Orthorhombic TiMoSe4 from first principles

TiMoSe4 was derived from WMoSe4 (Cmm2) by replacing W by Ti.

Method
VASP relaxed the cell in r2SCAN+rVV10, with PBE PAW potentials (Ti_sv, Se, Mo_sv), a 450 eV cutoff, Gaussian smearing of 0.1 eV. That geometry also served for the hybrid HSE06 (VASP). A copy was also relaxed with rev-vdW-DF2 (VASP) and SCAN+rVV10 (VASP).

Computing times, on virtual CPUs of a shared AMD EPYC server
Method | k-points | One run
r2SCAN+rVV10 (VASP) | 11×7×11 | not given
rev-vdW-DF2 (VASP) | 11×7×11 | not given
SCAN+rVV10 (VASP) | 11×7×11 | not given
HSE06 (VASP) | 10×6×10 | not given
N12-SX (VASP) | 6×4×6 | not given
PBEsol+DMFT (w2dynamics) | 10×6×10 | 15 min on 8 CPUs
One run is the wall time to compute the 6-atom cell from scratch, at fixed geometry with those k-points, plus any analysis of its bands, orbitals and charges, which differs between methods. HSE06 (VASP) takes its exact exchange from every second k-point along each axis. DMFT's k-points and times are for primitive cells, which can have fewer atoms, and one run covers its bands and all the iterations of its loop.

HSE06 tends to make a metal's bands too wide and its moments too large, so a GGA is often nearer to measurement. SCAN+rVV10 is the meta-GGA SCAN with nonlocal correlation for dispersion forces. The density of states is a broadened average over interpolated bands, and can be 20% or more from the value at the Fermi level itself.

Structure
Orthorhombic, Cmm2 (No. 35), with a = 3.379 Å, b = 12.954 Å, c = 5.904 Å
Se 4e (0, 0.1242, 0.665), 4e (0, 0.3721, 0.167)
Mo 2b (0, 1/2, 0.495)
Ti 2a (0, 0, 0.015)

Properties
Formation energy (eV/atom): r2SCAN+rVV10 gives −0.881, rev-vdW-DF2 gives −0.788, SCAN+rVV10 gives −0.831
Volume per atom (Å³): r2SCAN+rVV10 gives 21.54, rev-vdW-DF2 gives 21.07, SCAN+rVV10 gives 21.45
Density of states at E_F (states/eV per atom): r2SCAN+rVV10 gives 0.60, HSE06 gives 0.28, rev-vdW-DF2 gives 0.68, SCAN+rVV10 gives 0.52

It has no band gap in r2SCAN+rVV10, and the states at the Fermi level are mainly Mo d, Se p and Ti d. It has none in HSE06 either. Dynamical mean-field theory (PBEsol+DMFT in w2dynamics; U = 3.2 eV and J = 0.53 eV on Mo d; U = 3.7 eV and J = 0.57 eV on Ti d; a static U of 3 eV on Se p) describes the paramagnet at 600 K. Such results depend on U and J, and some true Mott insulators stay metals. The paramagnet is a Fermi liquid. It has a mass enhancement of 1.2 and no large unscreened d moment.